Relaxed structures: Rb2NiF6

Biaxial strain was applied to Rb2NiF6 in the (001) plane. Positive strain is tensile. Indices refer to the conventional cell of the ordered crystal (Fm-3m). The atoms and the rest of the lattice relaxed, so that the only stress is the imposed one.

Rb2NiF6 (Fm-3m), +1% biaxial strain in the (001) plane, relaxed in PBEsol (VASP):
{"group": "I4/mmm", "cell": {"a": 5.996, "c": 8.323}, "sites": [["F", "4e", 0, 0, 0.215], ["F", "8h", 0.2111, 0.2111, 0], ["Ni", "2a", 0, 0, 0], ["Rb", "4d", 0, 0.5, 0.25]]}

Rb2NiF6 (Fm-3m), +2% biaxial strain in the (001) plane, relaxed in PBEsol (VASP):
{"group": "I4/mmm", "cell": {"a": 6.055, "c": 8.249}, "sites": [["F", "4e", 0, 0, 0.2169], ["F", "8h", 0.2092, 0.2092, 0], ["Ni", "2a", 0, 0, 0], ["Rb", "4d", 0, 0.5, 0.25]]}

Rb2NiF6 (Fm-3m), +3% biaxial strain in the (001) plane, relaxed in PBEsol (VASP):
{"group": "I4/mmm", "cell": {"a": 6.114, "c": 8.178}, "sites": [["F", "4e", 0, 0, 0.2188], ["F", "8h", 0.2072, 0.2072, 0], ["Ni", "2a", 0, 0, 0], ["Rb", "4d", 0, 0.5, 0.25]]}

Rb2NiF6 (Fm-3m), +3% biaxial strain in the (001) plane, other dimensions held, relaxed in PBEsol (VASP):
{"group": "I4/mmm", "cell": {"a": 6.114, "c": 8.395}, "sites": [["F", "4e", 0, 0, 0.2133], ["F", "8h", 0.2072, 0.2072, 0], ["Ni", "2a", 0, 0, 0], ["Rb", "4d", 0, 0.5, 0.25]]}
